Relaxed structures: NbWO4

Shear strain was applied to NbWO4 between [010] and [001]. The strain is the decrease of the right angle between them, in hundredths of a radian. Only the atoms relaxed in the strained cells.

NbWO4 (P21/c), unstable to distortion according to a learned potential, relaxed in PBE (VASP):
{"group": "P2_1/c", "cell": {"a": 5.027, "b": 5.066, "c": 5.056, "beta": 91.19}, "sites": [["Nb", "2a", 0, 0, 0], ["O", "4e", 0.157, 0.6534, 0.8531], ["O", "4e", 0.3501, 0.1591, 0.8371], ["W", "2d", 0.5, 0, 0.5]]}

NbWO4 (P21/c), +1.5% shear strain between [010] and [001], relaxed in PBE (VASP):
{"group": "P-1", "cell": {"a": 5.027, "b": 5.057, "c": 5.066, "alpha": 89.14, "beta": 89.98, "gamma": 88.81}, "sites": [["Nb", "1a", 0, 0, 0], ["Nb", "1g", 0, 0.5, 0.5], ["O", "2i", 0.1564, 0.1474, 0.345], ["O", "2i", 0.1576, 0.6461, 0.1516], ["O", "2i", 0.3491, 0.6617, 0.657], ["O", "2i", 0.3509, 0.164, 0.8389], ["W", "1e", 0.5, 0.5, 0], ["W", "1f", 0.5, 0, 0.5]]}

NbWO4 (P21/c), +3% shear strain between [010] and [001], relaxed in PBE (VASP):
{"group": "P-1", "cell": {"a": 5.027, "b": 5.057, "c": 5.066, "alpha": 88.28, "beta": 89.96, "gamma": 88.81}, "sites": [["Nb", "1a", 0, 0, 0], ["Nb", "1g", 0, 0.5, 0.5], ["O", "2i", 0.1559, 0.1479, 0.3433], ["O", "2i", 0.1583, 0.6455, 0.1498], ["O", "2i", 0.3479, 0.6605, 0.6547], ["O", "2i", 0.3513, 0.1651, 0.8371], ["W", "1e", 0.5, 0.5, 0], ["W", "1f", 0.5, 0, 0.5]]}

NbWO4 (P21/c), +4.5% shear strain between [010] and [001], relaxed in PBE (VASP):
{"group": "P-1", "cell": {"a": 5.027, "b": 5.058, "c": 5.067, "alpha": 87.42, "beta": 89.95, "gamma": 88.81}, "sites": [["Nb", "1a", 0, 0, 0], ["Nb", "1g", 0, 0.5, 0.5], ["O", "2i", 0.1554, 0.1483, 0.3416], ["O", "2i", 0.159, 0.6447, 0.1481], ["O", "2i", 0.3467, 0.6594, 0.6524], ["O", "2i", 0.3517, 0.1659, 0.8351], ["W", "1e", 0.5, 0.5, 0], ["W", "1f", 0.5, 0, 0.5]]}
